Relaxed structures: Co2Cu

Biaxial strain was applied to Co2Cu in the (0001) plane. Positive strain is tensile. Indices refer to the conventional cell of the ordered crystal (P-3m1). On the cubic axes of the simpler crystal in which Co and Cu aren't told apart, (0001) is of the type {111}. The atoms and the rest of the lattice relaxed, so that the only stress is the imposed one.

Co2Cu (P-3m1), -2% biaxial strain in the (0001) plane, spin-polarized, relaxed in PBEsol (VASP):
{"group": "P-3m1", "cell": {"a": 2.416, "c": 6.172}, "sites": [["Co", "2d", "1/3", "2/3", 0.1568], ["Cu", "1b", 0, 0, 0.5]]}

Co2Cu (P-3m1), -1% biaxial strain in the (0001) plane, spin-polarized, relaxed in PBEsol (VASP):
{"group": "P-3m1", "cell": {"a": 2.441, "c": 6.136}, "sites": [["Co", "2d", "1/3", "2/3", 0.1567], ["Cu", "1b", 0, 0, 0.5]]}

Co2Cu (P-3m1), +1% biaxial strain in the (0001) plane, spin-polarized, relaxed in PBEsol (VASP):
{"group": "P-3m1", "cell": {"a": 2.49, "c": 6.067}, "sites": [["Co", "2d", "1/3", "2/3", 0.1566], ["Cu", "1b", 0, 0, 0.5]]}

Co2Cu (P-3m1), +2% biaxial strain in the (0001) plane, spin-polarized, relaxed in PBEsol (VASP):
{"group": "P-3m1", "cell": {"a": 2.515, "c": 6.033}, "sites": [["Co", "2d", "1/3", "2/3", 0.1566], ["Cu", "1b", 0, 0, 0.5]]}

Co2Cu (P-3m1), +2% biaxial strain in the (0001) plane, other dimensions held, spin-polarized, relaxed in PBEsol (VASP):
{"group": "P-3m1", "cell": {"a": 2.515, "c": 6.101}, "sites": [["Co", "2d", "1/3", "2/3", 0.156], ["Cu", "1b", 0, 0, 0.5]]}
